RuFeNiSn (F-43m)

RuFeNiSn was modelled from RuFeNiSi (F-43m; itself made from Co2FeSi by substitution) by replacing Si by Sn.

How was it computed?
Quantum ESPRESSO relaxed the cell in PBE, with SPMS 1.0 norm-conserving PBE pseudopotentials, cutoffs of 70 Ry for the orbitals and 280 Ry for the density, and Gaussian smearing of 0.1 eV. That geometry also served for r2SCAN (GPAW). A copy was also relaxed with the machine-learned potential PET-OMat-S and PBEsol (GPAW).

Computing times, on virtual CPUs of a shared server
Method | k-points | One run
PBE (Quantum ESPRESSO) | 11×11×11 | not given
PBEsol (GPAW) | 11×11×11 | 2.2 min on 2 CPUs
r2SCAN (GPAW) | 11×11×11 | 3.6 min on 6 CPUs
PET-OMat-S | n/a | under 1 s on 1 CPU
One run is the wall time to compute the 4-atom cell from scratch, at fixed geometry with those k-points, plus any analysis of its bands, orbitals and charges, which differs between methods.

A machine-learned potential finds that this structure, once disturbed, distorts and gains at least 27 meV per atom. The density of states is a broadened average over interpolated bands, and can be 20% or more from the value at the Fermi level itself. The Fermi velocity is from interpolated bands, which at times puts it 10 to 20% too low. The spins were started parallel, and another order may lie lower.

Where are the atoms?
data_RuFeNiSn
_symmetry_space_group_name_H-M 'F-43m'
_symmetry_Int_Tables_number 216
_cell_length_a 6.143
_cell_length_b 6.143
_cell_length_c 6.143
_cell_angle_alpha 90
_cell_angle_beta 90
_cell_angle_gamma 90
loop_
_atom_site_label
_atom_site_fract_x
_atom_site_fract_y
_atom_site_fract_z
Sn1 0 0 0.5
Fe1 0 0 0
Ni1 0.25 0.25 0.25
Ru1 0.25 0.25 0.75

What is known of its stability?
At 0 K, PET-OMat-S finds it unstable against strain.

What does the calculation predict?
Property | PBE | PET-OMat-S | r2SCAN | PBEsol
Formation energy (eV/atom) | 0.019 | 0.026 | n/a | 0.014
Spin moment per atom (μB) | 0.89 | n/a | 1.16 | 0.87
Volume per atom (Å³) | 14.49 | 14.47 | n/a | 13.87
Density of states at E_F (states/eV per atom) | 1.13 | n/a | 0.95 | 1.15
Mean Fermi velocity (10⁵ m/s) | 2.0 | n/a | 2.8 | 2.0

It has no band gap in PBE, and the states at the Fermi level are mainly Fe d, Ni d and Ru d.